Relaxed structures: SiP

Sheets with different numbers of (001) layers were taken from layered SiP, stacked as in the bulk. Each sheet stands free in vacuum, and its atoms and in-plane lattice relaxed.

SiP (Cmc21), relaxed in PBE+D3(BJ) (VASP):
{"group": "Cmc2_1", "cell": {"a": 3.505, "b": 20.384, "c": 13.178}, "sites": [["P", "4a", 0, 0.0005, 0.1332], ["P", "4a", 0, 0.1137, 0.4373], ["P", "4a", 0, 0.2312, 0.8837], ["P", "4a", 0, 0.311, 0.1307], ["P", "4a", 0, 0.3441, 0.5801], ["P", "4a", 0, 0.4587, 0.3868], ["Si", "4a", 0, 0.0596, 0.7804], ["Si", "4a", 0, 0.1709, 0.7371], ["Si", "4a", 0, 0.202, 0.1621], ["Si", "4a", 0, 0.2044, 0.339], ["Si", "4a", 0, 0.4323, 0.8551], ["Si", "4a", 0, 0.4349, 0.6781]]}

A sheet of SiP (Cmc21), 1 layer, relaxed in PBE+D3(BJ) (VASP):
12
Lattice="10.2879 -0.0081 0 -0.5937 3.4523 0 0 0 17.7081" pbc="T T F"
P 2.282 0.392 6.488
P 9.15 1.573 7.145
P 5.096 2.654 7.209
Si 1.052 1.958 7.569
Si 4.095 0.704 7.8
Si 8.502 3.239 8.554
Si 6.282 2.857 9.155
Si 0.995 1.948 9.909
Si 4.038 0.694 10.14
P 9.687 3.443 10.5
P 6.227 1.071 10.565
P 2.808 2.26 11.222

A sheet of SiP (Cmc21), 2 layers, relaxed in PBE+D3(BJ) (VASP):
24
Lattice="10.3091 -0.0049 0 -0.5938 3.4533 0 0 0 24.2977" pbc="T T F"
P 2.285 0.393 6.47
P 9.171 1.577 7.136
P 5.116 2.657 7.168
Si 1.054 1.959 7.552
Si 4.114 0.707 7.762
Si 8.525 3.244 8.545
Si 6.296 2.86 9.122
Si 1.011 1.952 9.889
Si 4.047 0.696 10.098
P 0.012 0.002 10.484
P 6.233 1.072 10.525
P 2.83 2.264 11.185
P 7.426 3.055 13.106
P 4.625 0.795 13.834
P 0.522 1.868 13.761
Si 8.645 1.487 14.191
Si 5.622 2.744 14.423
Si 1.188 0.204 15.163
Si 3.412 0.587 15.762
Si 8.711 1.498 16.528
Si 5.661 2.751 16.76
P 0.001 0 17.112
P 3.467 2.374 17.17
P 6.894 1.186 17.839
